Computed properties of KAgPCl6 (C2)

KAgPCl6 was built from KAgBiCl6 (C2) by replacing Bi by P.

r2SCAN: meta-GGA DFT (our DFT code), gave the structure
PBEsol: plane-wave DFT (our DFT code), relaxed for itself

Computing times, on virtual CPUs of a shared AMD EPYC server
Method | k-points | One run
r2SCAN (our DFT code) | 5×5×5 | 85 s on 1 CPU
PBEsol (our DFT code) | 5×5×5 | 50 s on 1 CPU
MS1 (VASP) | 5×5×5 | not given
r2SCAN+SOC (our DFT code) | 5×5×5 | 72 s on 2 CPUs
One run is the wall time to compute the 9-atom cell from scratch, at fixed geometry with those k-points, plus any analysis of its bands, orbitals and charges, which differs between methods.

An atom moved by 1.3 Å as the cell relaxed, so its bonds may not be those that it was built with. The cell's proportions changed by 50% as it relaxed. A machine-learned potential finds that this structure, once disturbed, distorts and gains at least 46 meV per atom. The formation energy's elemental references include orthorhombic P. The density of states is a broadened average over interpolated bands, and can be 20% or more from the value at the Fermi level itself.

The crystal is monoclinic (C2). Its primitive cell in extended XYZ format, in Å:
9
Lattice="3.8792 -5.3739 -0.569 3.8792 5.3739 -0.569 -1.6079 0 6.1857" pbc="T T T"
Cl 3.566 -0.192 4.248
Cl 2.584 -0.192 0.8
Cl 3.554 3.122 4.028
Cl 2.596 3.122 1.02
Cl 0.868 1.512 3.18
Cl 5.283 1.512 1.867
K 3.879 -4.13 -0.569
Ag 3.075 -1.945 2.524
P 3.075 1.71 2.524

At 0 K, r2SCAN finds a vibration that is very soft or unstable.

Property | Method and value
Formation energy (eV/atom) | r2SCAN gives −0.938, PBEsol gives −0.853
Volume per atom (Å³) | r2SCAN gives 27.56, PBEsol gives 27.29
Density of states at E_F (states/eV per atom) | r2SCAN gives 0.34, PBEsol gives 0.33

It has no band gap in r2SCAN, and the states at the Fermi level are mainly Cl p and P s. Local-orbital LDA in the program CP2K disagrees on the volume per atom, giving 23.87 Å³. M11-L in the program VASP has no result, as it failed a test of convergence. The hybrid HSE06 in our DFT code has no result, as it relaxes the crystal to another structure.